Crystal record: Ru2Rh3Pt2 (C2/m)

The starting structure is a calculated one from the Alexandria database (agm003309359).

How was it computed?
r2SCAN: meta-GGA DFT, gave the structure
HSE06: hybrid DFT, relaxed for itself
PET-OMAD-S: machine-learned potential, relaxed for itself
HSE12s: hybrid DFT, relaxed for itself

Computing times, on virtual CPUs of a shared AMD EPYC server
Method | k-points | One run
r2SCAN | 11×11×6 | 2.2 min on 1 CPU
r2SCAN+SOC | 11×11×6 | 97 s on 4 CPUs
HSE06 | 9×9×5 | 57 s on 6 CPUs
HSE12s | 9×9×5 | 70 s on 6 CPUs
PET-OMAD-S | n/a | under 1 s on 1 CPU
One run is the wall time to compute the 7-atom cell from scratch, at fixed geometry with those k-points, plus any analysis of its bands, orbitals and charges, which differs between methods.

HSE06 tends to make a metal's bands too wide and its moments too large, so a GGA is often nearer to measurement. HSE12s tends to make a metal's bands too wide and its moments too large, so a GGA is often nearer to measurement. HSE12s is a refit of the screened hybrid HSE06, with more exact exchange of half the range. The density of states is a broadened average over interpolated bands, and can be 20% or more from the value at the Fermi level itself.

Where are the atoms?
The crystal is monoclinic (C2/m). Its primitive cell in fractional coordinates:
a, b, c = 4.7, 4.7, 6.068 Å; α, β, γ = 97.29°, 97.29°, 47.93°
Ru 0.2825 0.2825 0.8589
Ru 0.7175 0.7175 0.1411
Rh 0 0 0
Rh 0.1458 0.1458 0.433
Rh 0.8542 0.8542 0.567
Pt 0.4292 0.4292 0.2778
Pt 0.5708 0.5708 0.7222

What is known of its stability?
At 0 K, PBEsol in a DFT program finds no imaginary vibration at the zone centre.

What does the calculation predict?
Property | r2SCAN | HSE06 | PET-OMAD-S | HSE12s
Formation energy (eV/atom) | −0.003 | 0.007 | 0.007 | n/a
Volume per atom (Å³) | 14.08 | 13.84 | 13.84 | 13.73
Bulk modulus (GPa) | 295 | n/a | 298 | n/a
Density of states within 0.4 eV of E_F (states/eV per atom) | 1.19 | 0.87 | n/a | 0.86
Shear modulus (GPa) | 165 | n/a | 172 | n/a
Debye temperature from elasticity (K) | 452 | n/a | 459 | n/a

It has no band gap in r2SCAN, and the states at the Fermi level are mainly Rh d and Ru d. It has none in HSE06 or HSE12s either.